Monoclinic Fe2PAsSe6 from first principles

Fe2PAsSe6 was modelled from Ni2PAsSe6 (Cm; itself made from NiPS3 by substitution) by replacing Ni by Fe.

How was it computed?
The geometry is from rev-vdW-DF2 (VASP, 450 eV cutoff) under symmetry constraints. Single-point runs followed with TPSS (VASP).

Computing times, on virtual CPUs of a shared server
Method | k-points | One run
rev-vdW-DF2 (VASP) | 7×7×6 | 2.6 min on 8 CPUs
TPSS (VASP) | 7×7×6 | 7 min on 6 CPUs
One run is the wall time to compute the 10-atom cell from scratch, at fixed geometry with those k-points, plus any analysis of its bands, orbitals and charges, which differs between methods.

The density of states is a broadened average over interpolated bands, and can be 20% or more from the value at the Fermi level itself. The properties listed below are for a state with no moment on Fe. The formation energy's elemental references include orthorhombic P.

Where are the atoms?
The crystal is monoclinic (Cm). Its primitive cell in POSCAR format:
Fe2PAsSe6
1.0
-6.241 0.0064 -0.087
3.1203 -5.405 -0.087
0.9935 1.7187 6.161
P Fe As Se
1 2 1 6
Direct
0.9504 0.9504 0.8669
0.3279 0.6626 0.9849
0.6626 0.3279 0.9849
0.0901 0.0901 0.2589
0.5633 0.9142 0.7514
0.0734 0.4868 0.2132
0.6628 0.6628 0.2138
0.2687 0.2687 0.7615
0.9142 0.5633 0.7514
0.4868 0.0734 0.2132

What does the calculation predict?
Formation energy (eV/atom): rev-vdW-DF2 gives −0.160
Volume per atom (Å³): rev-vdW-DF2 gives 20.58
Density of states at E_F (states/eV per atom): rev-vdW-DF2 gives 0.72, TPSS gives 0.62

It has no band gap in rev-vdW-DF2, and the states at the Fermi level are mainly Fe d and Se p.